Relaxed structures: RhCo2NiAl4

The amount of Pb in RhCo2NiAl4 was varied, by putting it in place of one Al atom (8-fold site) in cells of 56, 32 and 8 atoms. In each cell the atoms and the lattice relaxed.

RhCo2NiAl4 (R-3m), spin-polarized, relaxed in optB86b-vdW (VASP):
{"group": "R-3m", "cell": {"a": 4.091, "c": 20.068}, "sites": [["Al", "6c", 0, 0, 0.123], ["Al", "6c", 0, 0, 0.3733], ["Co", "6c", 0, 0, 0.2505], ["Ni", "3a", 0, 0, 0], ["Rh", "3b", 0, 0, 0.5]]}

RhCo2NiAl4 (R-3m), spin-polarized, relaxed in HSE03 (our DFT code):
{"group": "R-3m", "cell": {"a": 4.115, "c": 20.201}, "sites": [["Al", "6c", 0, 0, 0.1236], ["Al", "6c", 0, 0, 0.3736], ["Co", "6c", 0, 0, 0.2509], ["Ni", "3a", 0, 0, 0], ["Rh", "3b", 0, 0, 0.5]]}

RhCo2NiAl4 (R-3m), spin-polarized, relaxed in HSE06 (our DFT code):
{"group": "R-3m", "cell": {"a": 4.112, "c": 20.192}, "sites": [["Al", "6c", 0, 0, 0.1237], ["Al", "6c", 0, 0, 0.3736], ["Co", "6c", 0, 0, 0.2509], ["Ni", "3a", 0, 0, 0], ["Rh", "3b", 0, 0, 0.5]]}

Pb substituting for Al (8-fold site) in RhCo2NiAl4 (R-3m), 3.57% Pb, spin-polarized, relaxed in r2SCAN (our DFT code):
{"group": "R3", "cell": {"a": 10.881, "c": 20.178}, "sites": [["Al", "3a", 0, 0, 0.0551], ["Al", "3a", 0, 0, 0.3031], ["Al", "3a", 0, 0, 0.803], ["Al", "9b", 0.0467, 0.8102, 0.2185], ["Al", "9b", 0.0477, 0.8091, 0.7223], ["Al", "9b", 0.0487, 0.8043, 0.4671], ["Al", "9b", 0.05, 0.8122, 0.9725], ["Al", "9b", 0.1398, 0.4248, 0.3071], ["Al", "9b", 0.1419, 0.4277, 0.0546], ["Al", "9b", 0.1436, 0.43, 0.5523], ["Al", "9b", 0.145, 0.4289, 0.802], ["Co", "3a", 0, 0, 0.1775], ["Co", "3a", 0, 0, 0.6819], ["Co", "9b", 0.0466, 0.8097, 0.3458], ["Co", "9b", 0.0484, 0.8107, 0.8448], ["Co", "9b", 0.1362, 0.4206, 0.1766], ["Co", "9b", 0.144, 0.4293, 0.6797], ["Ni", "3a", 0, 0, 0.4219], ["Ni", "9b", 0.0483, 0.8111, 0.0953], ["Ni", "9b", 0.1426, 0.4295, 0.4291], ["Pb", "3a", 0, 0, 0.5491], ["Rh", "3a", 0, 0, 0.929], ["Rh", "9b", 0.0488, 0.8029, 0.597], ["Rh", "9b", 0.1427, 0.4284, 0.9284]]}

Pb substituting for Al (8-fold site) in RhCo2NiAl4 (R-3m), 3.57% Pb, spin-polarized, relaxed in PBEsol (our DFT code):
{"group": "R3", "cell": {"a": 10.832, "c": 20.076}, "sites": [["Al", "3a", 0, 0, 0.4111], ["Al", "3a", 0, 0, 0.659], ["Al", "3a", 0, 0, 0.9117], ["Al", "9b", 0.047, 0.2367, 0.829], ["Al", "9b", 0.0476, 0.239, 0.326], ["Al", "9b", 0.0482, 0.2415, 0.0737], ["Al", "9b", 0.0494, 0.2378, 0.5793], ["Al", "9b", 0.1379, 0.7154, 0.914], ["Al", "9b", 0.1426, 0.7144, 0.6585], ["Al", "9b", 0.1435, 0.7135, 0.1627], ["Al", "9b", 0.1458, 0.7168, 0.4081], ["Co", "3a", 0, 0, 0.0332], ["Co", "3a", 0, 0, 0.5363], ["Co", "9b", 0.0481, 0.2375, 0.7017], ["Co", "9b", 0.049, 0.246, 0.2036], ["Co", "9b", 0.143, 0.7134, 0.0355], ["Co", "9b", 0.1439, 0.715, 0.5358], ["Ni", "3a", 0, 0, 0.2928], ["Ni", "9b", 0.0464, 0.2371, 0.9518], ["Ni", "9b", 0.1445, 0.7149, 0.2856], ["Pb", "3a", 0, 0, 0.1656], ["Rh", "3a", 0, 0, 0.7854], ["Rh", "9b", 0.0478, 0.2384, 0.4525], ["Rh", "9b", 0.1362, 0.7156, 0.7839]]}

Pb substituting for Al (8-fold site) in RhCo2NiAl4 (R-3m), 6.25% Pb, spin-polarized, relaxed in r2SCAN (our DFT code):
{"group": "R3m", "cell": {"a": 8.262, "c": 20.259}, "sites": [["Al", "3a", 0, 0, 0.1265], ["Al", "3a", 0, 0, 0.6238], ["Al", "3a", 0, 0, 0.8736], ["Al", "9b", 0.0006, 0.5003, 0.8734], ["Al", "9b", 0.0054, 0.5027, 0.6215], ["Al", "9b", 0.1668, 0.3336, 0.7096], ["Al", "9b", 0.1711, 0.3421, 0.4613], ["Co", "3a", 0, 0, 0.2473], ["Co", "3a", 0, 0, 0.7508], ["Co", "9b", 0.0104, 0.5052, 0.7518], ["Co", "9b", 0.1667, 0.3334, 0.5822], ["Ni", "3a", 0, 0, 0.5057], ["Ni", "9b", 0.1669, 0.3338, 0.833], ["Pb", "3a", 0, 0, 0.3794], ["Rh", "3a", 0, 0, 0.9993], ["Rh", "9b", 0.1712, 0.3424, 0.3317]]}

Pb substituting for Al (8-fold site) in RhCo2NiAl4 (R-3m), 6.25% Pb, spin-polarized, relaxed in PBEsol (our DFT code):
{"group": "R3m", "cell": {"a": 8.223, "c": 20.148}, "sites": [["Al", "3a", 0, 0, 0.1265], ["Al", "3a", 0, 0, 0.3765], ["Al", "3a", 0, 0, 0.8731], ["Al", "9b", 0.0005, 0.5003, 0.6234], ["Al", "9b", 0.0084, 0.5042, 0.8719], ["Al", "9b", 0.167, 0.3341, 0.4603], ["Al", "9b", 0.1692, 0.3383, 0.712], ["Co", "3a", 0, 0, 0.2497], ["Co", "3a", 0, 0, 0.7518], ["Co", "9b", 0.0002, 0.5001, 0.7507], ["Co", "9b", 0.1718, 0.3437, 0.5824], ["Ni", "3a", 0, 0, 0.494], ["Ni", "9b", 0.0004, 0.5002, 0.5003], ["Pb", "3a", 0, 0, 0.6201], ["Rh", "3a", 0, 0, 0.0005], ["Rh", "9b", 0.0092, 0.5046, 0.0016]]}

Pb substituting for Al (8-fold site) in RhCo2NiAl4 (R-3m), 25% Pb, spin-polarized, relaxed in r2SCAN (our DFT code):
8
Lattice="-2.0633 3.5738 0 2.0633 3.5738 0 2.0633 -1.1913 -7.5222" pbc="T T T"
Al 2.063 1.191 -6.866
Co 2.063 3.574 -5.992
Pb 0 2.383 -4.78
Rh 0 4.765 -3.428
Al 2.063 3.574 -2.519
Co 0 2.383 -1.759
Al 0 4.765 -0.923
Ni 2.063 3.574 -0.062

Pb substituting for Al (8-fold site) in RhCo2NiAl4 (R-3m), 25% Pb, spin-polarized, relaxed in PBEsol (our DFT code):
8
Lattice="-2.0256 3.5084 0 2.0256 3.5084 0 2.0256 -1.1695 -7.6493" pbc="T T T"
Al 2.026 1.169 -6.959
Co 2.026 3.508 -6.21
Pb 0 2.339 -4.886
Rh 0 4.678 -3.398
Al 2.026 3.508 -2.55
Co 0 2.339 -1.748
Al 0 4.678 -0.929
Ni 2.026 3.508 -0.092

Pb substituting for Al (8-fold site) in RhCo2NiAl4 (R-3m), 25% Pb, spin-polarized, relaxed in optB86b-vdW (VASP):
8
Lattice="-2.0284 3.5133 0 2.0284 3.5133 0 2.0284 -1.1711 -7.8088" pbc="T T T"
Al 2.028 1.171 -7.118
Co 2.028 3.513 -6.375
Pb 0 2.342 -4.992
Rh 0 4.684 -3.436
Al 2.028 3.513 -2.586
Co 0 2.342 -1.76
Al 0 4.684 -0.95
Ni 2.028 3.513 -0.113

Pb substituting for Al (8-fold site) in RhCo2NiAl4 (R-3m), 25% Pb, spin-polarized, relaxed in HSE03 (our DFT code):
8
Lattice="-2.0819 3.606 0 2.0819 3.606 0 2.0819 -1.202 -7.5058" pbc="T T T"
Al 2.082 1.202 -6.861
Co 2.082 3.606 -5.942
Pb 0 2.404 -4.739
Rh 0 4.808 -3.431
Al 2.082 3.606 -2.543
Co 0 2.404 -1.767
Al 0 4.808 -0.931
Ni 2.082 3.606 -0.057

Pb substituting for Al (8-fold site) in RhCo2NiAl4 (R-3m), 25% Pb, spin-polarized, relaxed in HSE06 (our DFT code):
8
Lattice="-2.0825 3.607 0 2.0825 3.607 0 2.0825 -1.2023 -7.4694" pbc="T T T"
Al 2.083 1.202 -6.821
Co 2.083 3.607 -5.903
Pb 0 2.405 -4.716
Rh 0 4.809 -3.425
Al 2.083 3.607 -2.536
Co 0 2.405 -1.761
Al 0 4.809 -0.927
Ni 2.083 3.607 -0.054
